Relaxed structures: LaRh3B

In LaRh3B, every La atom was replaced by Sc, Y or Lu. Each began in the structure of LaRh3B, and the atoms and the lattice relaxed within its symmetry.

LaRh3B (Pm-3m), relaxed in PBE (VASP):
{"group": "Pm-3m", "cell": {"a": 4.279}, "sites": [["B", "1b", 0.5, 0.5, 0.5], ["La", "1a", 0, 0, 0], ["Rh", "3c", 0, 0.5, 0.5]]}

LaRh3B (Pm-3m), relaxed in PBEsol (GPAW):
{"group": "Pm-3m", "cell": {"a": 4.238}, "sites": [["B", "1b", 0.5, 0.5, 0.5], ["La", "1a", 0, 0, 0], ["Rh", "3c", 0, 0.5, 0.5]]}

ScRh3B (Pm-3m), relaxed in PBE (VASP):
{"group": "Pm-3m", "cell": {"a": 4.119}, "sites": [["B", "1b", 0.5, 0.5, 0.5], ["Rh", "3c", 0, 0.5, 0.5], ["Sc", "1a", 0, 0, 0]]}

ScRh3B (Pm-3m), relaxed in PBEsol (GPAW):
{"group": "Pm-3m", "cell": {"a": 4.081}, "sites": [["B", "1b", 0.5, 0.5, 0.5], ["Rh", "3c", 0, 0.5, 0.5], ["Sc", "1a", 0, 0, 0]]}

YRh3B (Pm-3m), relaxed in PBE (VASP):
{"group": "Pm-3m", "cell": {"a": 4.2}, "sites": [["B", "1b", 0.5, 0.5, 0.5], ["Rh", "3c", 0, 0.5, 0.5], ["Y", "1a", 0, 0, 0]]}

YRh3B (Pm-3m), relaxed in PBEsol (GPAW):
{"group": "Pm-3m", "cell": {"a": 4.159}, "sites": [["B", "1b", 0.5, 0.5, 0.5], ["Rh", "3c", 0, 0.5, 0.5], ["Y", "1a", 0, 0, 0]]}

LuRh3B (Pm-3m), relaxed in PBE (VASP):
{"group": "Pm-3m", "cell": {"a": 4.174}, "sites": [["B", "1b", 0.5, 0.5, 0.5], ["Lu", "1a", 0, 0, 0], ["Rh", "3c", 0, 0.5, 0.5]]}

LuRh3B (Pm-3m), relaxed in PBEsol (GPAW):
{"group": "Pm-3m", "cell": {"a": 4.133}, "sites": [["B", "1b", 0.5, 0.5, 0.5], ["Lu", "1a", 0, 0, 0], ["Rh", "3c", 0, 0.5, 0.5]]}

LuRh3B (Pm-3m), relaxed in r2SCAN (VASP):
{"group": "Pm-3m", "cell": {"a": 4.148}, "sites": [["B", "1b", 0.5, 0.5, 0.5], ["Lu", "1a", 0, 0, 0], ["Rh", "3c", 0, 0.5, 0.5]]}

YRh3B (Pm-3m), held on the lattice of LaRh3B, relaxed in PBE (VASP):
{"group": "Pm-3m", "cell": {"a": 4.279}, "sites": [["B", "1b", 0.5, 0.5, 0.5], ["Rh", "3c", 0, 0.5, 0.5], ["Y", "1a", 0, 0, 0]]}

YRh3B (Pm-3m), held on the lattice of LaRh3B, relaxed in PBEsol (GPAW):
{"group": "Pm-3m", "cell": {"a": 4.238}, "sites": [["B", "1b", 0.5, 0.5, 0.5], ["Rh", "3c", 0, 0.5, 0.5], ["Y", "1a", 0, 0, 0]]}
